Computed properties of TiHf2NbSi4 (Pmmm)

This crystal was modelled from TiHf2TaSi4 (Pmm2; itself made from TiSi by substitution) by replacing Ta by Nb.

Method
The geometry is from PBEsol (Quantum ESPRESSO, 80 Ry cutoff) under symmetry constraints. Values from the machine-learned potential MACE-MPA-0 follow a separate relaxation.

Computing times, on virtual CPUs of a shared server
Method | k-points | One run
PBEsol (Quantum ESPRESSO) | 10×5×8 | 6 min on 8 CPUs
MACE-MPA-0 | n/a | under 1 s on 1 CPU
One run is the wall time to compute the 8-atom cell from scratch, at fixed geometry with those k-points, plus any analysis of its bands, orbitals and charges, which differs between methods.

A machine-learned potential finds that this structure, once disturbed, distorts and gains at least 308 meV per atom. The density of states is a broadened average over interpolated bands, and can be 20% or more from the value at the Fermi level itself.

Structure
data_TiHf2NbSi4
_symmetry_space_group_name_H-M 'Pmmm'
_symmetry_Int_Tables_number 47
_cell_length_a 3.712
_cell_length_b 4.55
_cell_length_c 7.544
_cell_angle_alpha 90
_cell_angle_beta 90
_cell_angle_gamma 90
loop_
_atom_site_label
_atom_site_fract_x
_atom_site_fract_y
_atom_site_fract_z
Si1 0 0 0.2629
Si2 0.5 0.5 0.2577
Ti1 0.5 0 0.5
Hf1 0.5 0 0
Hf2 0 0.5 0
Nb1 0 0.5 0.5

Properties
Method | Formation energy (eV/atom) | Volume per atom (Å³) | Bulk modulus (GPa) | Density of states at E_F (states/eV per atom)
PBEsol | −0.512 | 15.93 | n/a | 0.52
MACE-MPA-0 | −0.437 | 16.48 | 136 | n/a

It has no band gap in PBEsol.

Stability
At 0 K, MACE-MPA-0 finds it unstable, with imaginary vibration at the zone centre (down to 89i cm⁻¹).